Relaxed structures: Hf3S3Se2Te

Biaxial strain was applied to Hf3S3Se2Te in the (0001) plane. Positive strain is tensile. Indices refer to the conventional cell of the ordered crystal (P3m1). The atoms and the rest of the lattice relaxed, so that the only stress is the imposed one.

Hf3S3Se2Te (P3m1), relaxed in LDA (GPAW):
{"group": "P3m1", "cell": {"a": 3.625, "c": 17.855}, "sites": [["Hf", "1b", "1/3", "2/3", 0.021], ["Hf", "1b", "1/3", "2/3", 0.3322], ["Hf", "1b", "1/3", "2/3", 0.6578], ["S", "1a", 0, 0, 0.2528], ["S", "1c", "2/3", "1/3", 0.096], ["S", "1c", "2/3", "1/3", 0.4114], ["Se", "1a", 0, 0, 0.569], ["Se", "1c", "2/3", "1/3", 0.7471], ["Te", "1a", 0, 0, 0.9127]]}

Hf3S3Se2Te (P3m1), relaxed in rev-vdW-DF2 (CP2K):
{"group": "P3m1", "cell": {"a": 3.714, "c": 18.379}, "sites": [["Hf", "1b", "1/3", "2/3", 0.0242], ["Hf", "1b", "1/3", "2/3", 0.331], ["Hf", "1b", "1/3", "2/3", 0.6555], ["S", "1a", 0, 0, 0.2541], ["S", "1c", "2/3", "1/3", 0.0968], ["S", "1c", "2/3", "1/3", 0.4077], ["Se", "1a", 0, 0, 0.5689], ["Se", "1c", "2/3", "1/3", 0.743], ["Te", "1a", 0, 0, 0.9189]]}

Hf3S3Se2Te (P3m1), +0.75% biaxial strain in the (0001) plane, relaxed in r2SCAN+D3(BJ) (our DFT code):
{"group": "P3m1", "cell": {"a": 3.748, "c": 18.417}, "sites": [["Hf", "1b", "1/3", "2/3", 0.0216], ["Hf", "1b", "1/3", "2/3", 0.3316], ["Hf", "1b", "1/3", "2/3", 0.6574], ["S", "1a", 0, 0, 0.2564], ["S", "1c", "2/3", "1/3", 0.0925], ["S", "1c", "2/3", "1/3", 0.4066], ["Se", "1a", 0, 0, 0.5729], ["Se", "1c", "2/3", "1/3", 0.7422], ["Te", "1a", 0, 0, 0.9187]]}

Hf3S3Se2Te (P3m1), +0.75% biaxial strain in the (0001) plane, relaxed in rVV10 (our DFT code):
{"group": "P3m1", "cell": {"a": 3.788, "c": 18.359}, "sites": [["Hf", "1b", "1/3", "2/3", 0.0227], ["Hf", "1b", "1/3", "2/3", 0.3315], ["Hf", "1b", "1/3", "2/3", 0.657], ["S", "1a", 0, 0, 0.2551], ["S", "1c", "2/3", "1/3", 0.0944], ["S", "1c", "2/3", "1/3", 0.4077], ["Se", "1a", 0, 0, 0.5705], ["Se", "1c", "2/3", "1/3", 0.7439], ["Te", "1a", 0, 0, 0.9173]]}

Hf3S3Se2Te (P3m1), +0.75% biaxial strain in the (0001) plane, relaxed in LDA (GPAW):
{"group": "P3m1", "cell": {"a": 3.653, "c": 17.795}, "sites": [["Hf", "1b", "1/3", "2/3", 0.021], ["Hf", "1b", "1/3", "2/3", 0.3322], ["Hf", "1b", "1/3", "2/3", 0.6578], ["S", "1a", 0, 0, 0.2532], ["S", "1c", "2/3", "1/3", 0.0954], ["S", "1c", "2/3", "1/3", 0.4109], ["Se", "1a", 0, 0, 0.5695], ["Se", "1c", "2/3", "1/3", 0.7468], ["Te", "1a", 0, 0, 0.9131]]}

Hf3S3Se2Te (P3m1), +0.75% biaxial strain in the (0001) plane, relaxed in r2SCAN+D3(BJ)-ATM (our DFT code):
{"group": "P3m1", "cell": {"a": 3.753, "c": 18.544}, "sites": [["Hf", "1b", "1/3", "2/3", 0.0216], ["Hf", "1b", "1/3", "2/3", 0.3316], ["Hf", "1b", "1/3", "2/3", 0.6574], ["S", "1a", 0, 0, 0.257], ["S", "1c", "2/3", "1/3", 0.0919], ["S", "1c", "2/3", "1/3", 0.4061], ["Se", "1a", 0, 0, 0.5735], ["Se", "1c", "2/3", "1/3", 0.7416], ["Te", "1a", 0, 0, 0.9194]]}

Hf3S3Se2Te (P3m1), +0.75% biaxial strain in the (0001) plane, relaxed in rev-vdW-DF2 (CP2K):
{"group": "P3m1", "cell": {"a": 3.741, "c": 18.298}, "sites": [["Hf", "1b", "1/3", "2/3", 0.0242], ["Hf", "1b", "1/3", "2/3", 0.3309], ["Hf", "1b", "1/3", "2/3", 0.6557], ["S", "1a", 0, 0, 0.2544], ["S", "1c", "2/3", "1/3", 0.0963], ["S", "1c", "2/3", "1/3", 0.4073], ["Se", "1a", 0, 0, 0.5693], ["Se", "1c", "2/3", "1/3", 0.7429], ["Te", "1a", 0, 0, 0.9191]]}

Hf3S3Se2Te (P3m1), +1.5% biaxial strain in the (0001) plane, relaxed in r2SCAN+D3(BJ) (our DFT code):
{"group": "P3m1", "cell": {"a": 3.776, "c": 18.349}, "sites": [["Hf", "1b", "1/3", "2/3", 0.0217], ["Hf", "1b", "1/3", "2/3", 0.3316], ["Hf", "1b", "1/3", "2/3", 0.6574], ["S", "1a", 0, 0, 0.2568], ["S", "1c", "2/3", "1/3", 0.0921], ["S", "1c", "2/3", "1/3", 0.4061], ["Se", "1a", 0, 0, 0.5732], ["Se", "1c", "2/3", "1/3", 0.7419], ["Te", "1a", 0, 0, 0.9191]]}

Hf3S3Se2Te (P3m1), +1.5% biaxial strain in the (0001) plane, relaxed in rVV10 (our DFT code):
{"group": "P3m1", "cell": {"a": 3.816, "c": 18.281}, "sites": [["Hf", "1b", "1/3", "2/3", 0.0228], ["Hf", "1b", "1/3", "2/3", 0.3315], ["Hf", "1b", "1/3", "2/3", 0.657], ["S", "1a", 0, 0, 0.2555], ["S", "1c", "2/3", "1/3", 0.094], ["S", "1c", "2/3", "1/3", 0.4073], ["Se", "1a", 0, 0, 0.5708], ["Se", "1c", "2/3", "1/3", 0.7436], ["Te", "1a", 0, 0, 0.9176]]}

Hf3S3Se2Te (P3m1), +1.5% biaxial strain in the (0001) plane, relaxed in LDA (GPAW):
{"group": "P3m1", "cell": {"a": 3.68, "c": 17.734}, "sites": [["Hf", "1b", "1/3", "2/3", 0.0211], ["Hf", "1b", "1/3", "2/3", 0.3321], ["Hf", "1b", "1/3", "2/3", 0.6579], ["S", "1a", 0, 0, 0.2537], ["S", "1c", "2/3", "1/3", 0.0948], ["S", "1c", "2/3", "1/3", 0.4104], ["Se", "1a", 0, 0, 0.5699], ["Se", "1c", "2/3", "1/3", 0.7465], ["Te", "1a", 0, 0, 0.9136]]}

Hf3S3Se2Te (P3m1), +1.5% biaxial strain in the (0001) plane, relaxed in r2SCAN+D3(BJ)-ATM (our DFT code):
{"group": "P3m1", "cell": {"a": 3.781, "c": 18.476}, "sites": [["Hf", "1b", "1/3", "2/3", 0.0216], ["Hf", "1b", "1/3", "2/3", 0.3316], ["Hf", "1b", "1/3", "2/3", 0.6574], ["S", "1a", 0, 0, 0.2574], ["S", "1c", "2/3", "1/3", 0.0915], ["S", "1c", "2/3", "1/3", 0.4056], ["Se", "1a", 0, 0, 0.5738], ["Se", "1c", "2/3", "1/3", 0.7413], ["Te", "1a", 0, 0, 0.9197]]}

Hf3S3Se2Te (P3m1), +1.5% biaxial strain in the (0001) plane, relaxed in rev-vdW-DF2 (CP2K):
{"group": "P3m1", "cell": {"a": 3.769, "c": 18.223}, "sites": [["Hf", "1b", "1/3", "2/3", 0.0243], ["Hf", "1b", "1/3", "2/3", 0.3309], ["Hf", "1b", "1/3", "2/3", 0.6556], ["S", "1a", 0, 0, 0.2549], ["S", "1c", "2/3", "1/3", 0.096], ["S", "1c", "2/3", "1/3", 0.4069], ["Se", "1a", 0, 0, 0.5695], ["Se", "1c", "2/3", "1/3", 0.7425], ["Te", "1a", 0, 0, 0.9195]]}

Hf3S3Se2Te (P3m1), +2.25% biaxial strain in the (0001) plane, relaxed in r2SCAN+D3(BJ) (our DFT code):
{"group": "P3m1", "cell": {"a": 3.804, "c": 18.28}, "sites": [["Hf", "1b", "1/3", "2/3", 0.0217], ["Hf", "1b", "1/3", "2/3", 0.3316], ["Hf", "1b", "1/3", "2/3", 0.6574], ["S", "1a", 0, 0, 0.2573], ["S", "1c", "2/3", "1/3", 0.0917], ["S", "1c", "2/3", "1/3", 0.4057], ["Se", "1a", 0, 0, 0.5736], ["Se", "1c", "2/3", "1/3", 0.7415], ["Te", "1a", 0, 0, 0.9194]]}

Hf3S3Se2Te (P3m1), +2.25% biaxial strain in the (0001) plane, relaxed in rVV10 (our DFT code):
{"group": "P3m1", "cell": {"a": 3.844, "c": 18.201}, "sites": [["Hf", "1b", "1/3", "2/3", 0.0229], ["Hf", "1b", "1/3", "2/3", 0.3315], ["Hf", "1b", "1/3", "2/3", 0.657], ["S", "1a", 0, 0, 0.2559], ["S", "1c", "2/3", "1/3", 0.0936], ["S", "1c", "2/3", "1/3", 0.4069], ["Se", "1a", 0, 0, 0.5711], ["Se", "1c", "2/3", "1/3", 0.7433], ["Te", "1a", 0, 0, 0.9178]]}

Hf3S3Se2Te (P3m1), +2.25% biaxial strain in the (0001) plane, relaxed in LDA (GPAW):
{"group": "P3m1", "cell": {"a": 3.707, "c": 17.67}, "sites": [["Hf", "1b", "1/3", "2/3", 0.0211], ["Hf", "1b", "1/3", "2/3", 0.3321], ["Hf", "1b", "1/3", "2/3", 0.658], ["S", "1a", 0, 0, 0.2541], ["S", "1c", "2/3", "1/3", 0.0941], ["S", "1c", "2/3", "1/3", 0.4099], ["Se", "1a", 0, 0, 0.5705], ["Se", "1c", "2/3", "1/3", 0.7462], ["Te", "1a", 0, 0, 0.9139]]}

Hf3S3Se2Te (P3m1), +2.25% biaxial strain in the (0001) plane, relaxed in r2SCAN+D3(BJ)-ATM (our DFT code):
{"group": "P3m1", "cell": {"a": 3.809, "c": 18.405}, "sites": [["Hf", "1b", "1/3", "2/3", 0.0217], ["Hf", "1b", "1/3", "2/3", 0.3316], ["Hf", "1b", "1/3", "2/3", 0.6574], ["S", "1a", 0, 0, 0.2579], ["S", "1c", "2/3", "1/3", 0.0911], ["S", "1c", "2/3", "1/3", 0.4051], ["Se", "1a", 0, 0, 0.5742], ["Se", "1c", "2/3", "1/3", 0.7409], ["Te", "1a", 0, 0, 0.9201]]}

Hf3S3Se2Te (P3m1), +2.25% biaxial strain in the (0001) plane, relaxed in rev-vdW-DF2 (CP2K):
{"group": "P3m1", "cell": {"a": 3.797, "c": 18.143}, "sites": [["Hf", "1b", "1/3", "2/3", 0.0244], ["Hf", "1b", "1/3", "2/3", 0.3309], ["Hf", "1b", "1/3", "2/3", 0.6557], ["S", "1a", 0, 0, 0.2552], ["S", "1c", "2/3", "1/3", 0.0956], ["S", "1c", "2/3", "1/3", 0.4064], ["Se", "1a", 0, 0, 0.5698], ["Se", "1c", "2/3", "1/3", 0.7423], ["Te", "1a", 0, 0, 0.9197]]}

Hf3S3Se2Te (P3m1), +2.25% biaxial strain in the (0001) plane, other dimensions held, relaxed in r2SCAN+D3(BJ) (our DFT code):
{"group": "P3m1", "cell": {"a": 3.804, "c": 18.48}, "sites": [["Hf", "1b", "1/3", "2/3", 0.0216], ["Hf", "1b", "1/3", "2/3", 0.3316], ["Hf", "1b", "1/3", "2/3", 0.6575], ["S", "1a", 0, 0, 0.2581], ["S", "1c", "2/3", "1/3", 0.0909], ["S", "1c", "2/3", "1/3", 0.405], ["Se", "1a", 0, 0, 0.5744], ["Se", "1c", "2/3", "1/3", 0.7408], ["Te", "1a", 0, 0, 0.9202]]}

Hf3S3Se2Te (P3m1), +2.25% biaxial strain in the (0001) plane, other dimensions held, relaxed in rVV10 (our DFT code):
{"group": "P3m1", "cell": {"a": 3.844, "c": 18.437}, "sites": [["Hf", "1b", "1/3", "2/3", 0.0227], ["Hf", "1b", "1/3", "2/3", 0.3315], ["Hf", "1b", "1/3", "2/3", 0.6571], ["S", "1a", 0, 0, 0.2567], ["S", "1c", "2/3", "1/3", 0.0926], ["S", "1c", "2/3", "1/3", 0.4061], ["Se", "1a", 0, 0, 0.5721], ["Se", "1c", "2/3", "1/3", 0.7424], ["Te", "1a", 0, 0, 0.9187]]}

Hf3S3Se2Te (P3m1), +2.25% biaxial strain in the (0001) plane, other dimensions held, relaxed in LDA (GPAW):
{"group": "P3m1", "cell": {"a": 3.707, "c": 17.856}, "sites": [["Hf", "1b", "1/3", "2/3", 0.0208], ["Hf", "1b", "1/3", "2/3", 0.3322], ["Hf", "1b", "1/3", "2/3", 0.6582], ["S", "1a", 0, 0, 0.2549], ["S", "1c", "2/3", "1/3", 0.0932], ["S", "1c", "2/3", "1/3", 0.4092], ["Se", "1a", 0, 0, 0.5714], ["Se", "1c", "2/3", "1/3", 0.7455], ["Te", "1a", 0, 0, 0.9146]]}

Hf3S3Se2Te (P3m1), +2.25% biaxial strain in the (0001) plane, other dimensions held, relaxed in r2SCAN+D3(BJ)-ATM (our DFT code):
{"group": "P3m1", "cell": {"a": 3.809, "c": 18.611}, "sites": [["Hf", "1b", "1/3", "2/3", 0.0215], ["Hf", "1b", "1/3", "2/3", 0.3317], ["Hf", "1b", "1/3", "2/3", 0.6575], ["S", "1a", 0, 0, 0.2587], ["S", "1c", "2/3", "1/3", 0.0902], ["S", "1c", "2/3", "1/3", 0.4045], ["Se", "1a", 0, 0, 0.575], ["Se", "1c", "2/3", "1/3", 0.7401], ["Te", "1a", 0, 0, 0.9209]]}
